In3Ti2SnO6 (C2/m)

This crystal was derived from InSnO2 (R-3m) by replacing 66.7% of the Sn by Ti in an ordered pattern.

Structure relaxed by r2SCAN in a DFT program. Relaxed separately: PBEsol and the machine-learned potential MACE-MPA-0.

Computing times, on virtual CPUs of a shared AMD EPYC server
Method | k-points | One run
r2SCAN | 6×6×4 | 1.8 min on 1 CPU
PBEsol | 6×6×4 | 62 s on 1 CPU
HSE06 | 6×6×4 | 2.1 min on 8 CPUs
MACE-MPA-0 | n/a | under 1 s on 1 CPU
PBEsol+DMFT (w2dynamics) | 8×8×6 | not given
One run is the wall time to compute the 12-atom cell from scratch, at fixed geometry with those k-points, plus any analysis of its bands, orbitals and charges, which differs between methods. DMFT's k-points and times are for primitive cells, which can have fewer atoms, and one run covers its bands and all the iterations of its loop.

r2SCAN often misses the gap of magnetic compounds like this one. Bulk In3Ti2SnO6 was computed with parallel spins. At its relaxed geometry under PBEsol, one antiparallel start ends within 15 meV per magnetic atom, so the true order is left open.

Formation energy (eV/atom): r2SCAN gives −1.625, PBEsol gives −1.448, MACE-MPA-0 gives −1.487
Spin moment per atom (μB): r2SCAN gives 0.12, PBEsol gives 0.12
Volume per atom (Å³): r2SCAN gives 14.60, PBEsol gives 14.54, MACE-MPA-0 gives 15.61
Bulk modulus (GPa): r2SCAN gives 134, PBEsol gives 127

It has no band gap in r2SCAN, and the states at the Fermi level are mainly Ti d. Dynamical mean-field theory (PBEsol+DMFT in w2dynamics; U = 4.6 eV and J = 0.57 eV on Ti d; a static U of 8 eV on O p) describes the paramagnet at 600 K. Such results depend on U and J, and some true Mott insulators stay metals. The paramagnet is a Fermi liquid. It has a mass enhancement of 1.7 and no large unscreened d moment.

At 0 K, PBEsol finds no imaginary vibration at the zone centre, though the hybrid HSE06 in a DFT program finds it unstable, with imaginary vibration at the zone centre (down to 512i cm⁻¹). Its r2SCAN energy of mixing from InSnO2 and InTiO2 in the R-3m structure is −88 meV/atom.

The crystal is monoclinic (C2/m). Its primitive cell in POSCAR format:
In3Ti2SnO6
1.0
0 5.6557 0.0059
4.8701 2.8278 0.003
0 1.8782 -6.357
O In Ti Sn
6 3 2 1
Direct
0.0707 0.6572 0.8107
0.3734 0 0.8545
0.7279 0.3428 0.8107
0.9293 0.3428 0.1893
0.2721 0.6572 0.1893
0.6266 0 0.1455
0 0 0
0.332 0.336 0
0.668 0.664 0
0.8301 0.3398 0.5
0.1699 0.6602 0.5
0.5 0 0.5